Relaxed structures: InGa2P3

The amount of Zn in InGa2P3 was varied, by putting it in place of one Ga atom (site 1 of 4) in cells of 36, 24 and 12 atoms. In each cell the atoms and the lattice relaxed.

InGa2P3 (Cm), relaxed in PBEsol (VASP):
{"group": "Cm", "cell": {"a": 14.614, "b": 3.931, "c": 9.447, "beta": 105.8}, "sites": [["Ga", "2a", 0.1105, 0, 0.216], ["Ga", "2a", 0.2228, 0.5, 0.9512], ["Ga", "2a", 0.3894, 0, 0.2681], ["Ga", "2a", 0.4441, 0, 0.8979], ["In", "2a", 0.053, 0, 0.6114], ["In", "2a", 0.2793, 0.5, 0.5533], ["P", "2a", 0.097, 0.5, 0.0695], ["P", "2a", 0.1577, 0.5, 0.6951], ["P", "2a", 0.264, 0, 0.3834], ["P", "2a", 0.318, 0, 0.0134], ["P", "2a", 0.4318, 0.5, 0.7555], ["P", "2a", 0.4843, 0.5, 0.3331]]}

InGa2P3 (Cm), relaxed in PBE+D4 (CP2K):
{"group": "Cm", "cell": {"a": 14.676, "b": 3.944, "c": 9.487, "beta": 105.88}, "sites": [["Ga", "2a", 0.1108, 0, 0.2175], ["Ga", "2a", 0.2224, 0.5, 0.949], ["Ga", "2a", 0.3893, 0, 0.2674], ["Ga", "2a", 0.4441, 0, 0.8996], ["In", "2a", 0.0522, 0, 0.6112], ["In", "2a", 0.2798, 0.5, 0.5536], ["P", "2a", 0.0976, 0.5, 0.0701], ["P", "2a", 0.1574, 0.5, 0.6935], ["P", "2a", 0.2646, 0, 0.3836], ["P", "2a", 0.3175, 0, 0.0129], ["P", "2a", 0.4321, 0.5, 0.7568], ["P", "2a", 0.4842, 0.5, 0.3327]]}

Zn substituting for Ga (site 1 of 4) in InGa2P3 (Cm), 8.33% Zn, relaxed in PBEsol (VASP):
36
Lattice="-7.3044 -5.8717 -0.0081 -7.3044 5.8717 -0.0081 2.5545 0 -9.0955" pbc="T T T"
Ga -0.843 -1.93 -8.664
Ga -8.127 0 -8.673
Ga -0.843 1.93 -8.664
Ga -4.198 -3.91 -8.175
Ga -4.177 0 -8.176
Ga -4.198 3.91 -8.175
P -4.378 -1.956 -6.864
P -11.681 0 -6.88
P -4.378 1.956 -6.864
P -7.829 -3.905 -6.347
P -7.825 0 -6.338
P -7.829 3.905 -6.347
In 0.782 0 -5.554
In -6.511 -1.962 -5.532
In -6.511 1.962 -5.532
In -2.652 -1.932 -5.034
In -9.964 0 -5.047
In -2.652 1.932 -5.034
P -10.186 -1.965 -3.494
P -2.884 0 -3.469
P -10.186 1.965 -3.494
P -6.224 -1.949 -3.031
P -13.516 0 -3.05
P -6.224 1.949 -3.031
Ga -5.019 -3.898 -2.453
Zn -5.008 0 -2.451
Ga -5.019 3.898 -2.453
Ga -8.355 -1.97 -1.987
Ga -1.059 0 -1.993
Ga -8.355 1.97 -1.987
P -8.551 -3.922 -0.639
P -8.54 0 -0.645
P -8.551 3.922 -0.639
P -11.918 -1.962 -0.142
P -4.622 0 -0.148
P -11.918 1.962 -0.142

Zn substituting for Ga (site 1 of 4) in InGa2P3 (Cm), 12.5% Zn, relaxed in PBEsol (VASP):
24
Lattice="-7.3273 1.9509 -0.0027 -0.0045 7.7867 -0.0063 2.5731 -3.8875 -9.1037" pbc="T T T"
Ga -0.833 -1.956 -8.67
Ga -0.825 1.977 -8.687
Ga -4.205 0.008 -8.181
Ga -4.181 3.9 -8.187
P -4.393 1.956 -6.865
P -4.392 5.848 -6.867
P -0.532 1.951 -6.357
P -0.516 -1.938 -6.339
In 0.805 0.018 -5.526
In 0.8 3.892 -5.535
In -2.653 5.862 -5.052
In -2.655 1.928 -5.048
P -2.891 0.003 -3.459
P -2.897 3.898 -3.483
P -6.23 1.939 -3.029
P -6.253 5.859 -3.033
Ga -5.044 3.903 -2.455
Zn -5.011 7.791 -2.452
Ga -1.042 0.006 -2.009
Ga -1.058 3.884 -1.983
P -1.256 1.94 -0.628
P -1.244 5.847 -0.637
P -4.636 3.898 -0.134
P -4.643 7.789 -0.147

Zn substituting for Ga (site 1 of 4) in InGa2P3 (Cm), 12.5% Zn, relaxed in PBE+D4 (CP2K):
24
Lattice="-7.361 1.9557 -0.0003 -0.0038 7.8087 -0.006 2.5876 -3.8986 -9.1441" pbc="T T T"
Ga -0.83 -1.962 -8.701
Ga -0.822 1.991 -8.731
Ga -4.219 0.014 -8.223
Ga -4.198 3.913 -8.228
P -4.415 1.964 -6.896
P -4.414 5.867 -6.902
P -0.518 -1.947 -6.361
P -0.534 1.956 -6.389
In 0.809 3.898 -5.553
In 0.81 0.018 -5.547
In -2.666 1.93 -5.074
In -2.67 5.874 -5.078
P -2.9 -0.001 -3.473
P -2.912 3.904 -3.496
P -6.264 1.945 -3.036
P -6.278 5.873 -3.038
Ga -5.062 3.909 -2.454
Zn -5.023 7.819 -2.462
Ga -1.049 0.001 -2.01
Ga -1.062 3.892 -1.998
P -1.264 1.946 -0.629
P -1.25 5.857 -0.64
P -4.653 3.911 -0.127
P -4.665 7.816 -0.147

Zn substituting for Ga (site 1 of 4) in InGa2P3 (Cm), 25% Zn, relaxed in PBEsol (VASP):
12
Lattice="0 -3.9039 0 -7.3154 1.9519 0.0282 2.6036 0 -9.0747" pbc="T T T"
Ga -0.797 -1.952 -8.651
Ga -4.145 0 -8.124
P -4.36 -1.952 -6.813
P -0.491 -1.952 -6.317
In 0.824 0 -5.493
In -2.61 -1.952 -4.994
P -2.89 0 -3.442
P -6.218 -1.952 -2.967
Zn -5.007 0 -2.438
Ga -1.036 0 -1.993
P -1.25 -1.952 -0.629
P -4.634 0 -0.118

Zn substituting for Ga (site 1 of 4) in InGa2P3 (Cm), 25% Zn, relaxed in PBE+D4 (CP2K):
12
Lattice="0 -3.9168 0 -7.3527 1.9584 0.0327 2.6222 0 -9.1187" pbc="T T T"
Ga -0.79 -1.958 -8.694
Ga -4.157 0 -8.165
P -4.373 -1.958 -6.844
P -0.489 -1.958 -6.349
In 0.84 0 -5.522
In -2.616 -1.958 -5.015
P -2.907 0 -3.453
P -6.262 -1.958 -2.975
Zn -5.039 0 -2.451
Ga -1.047 0 -1.991
P -1.255 -1.958 -0.625
P -4.655 0 -0.118
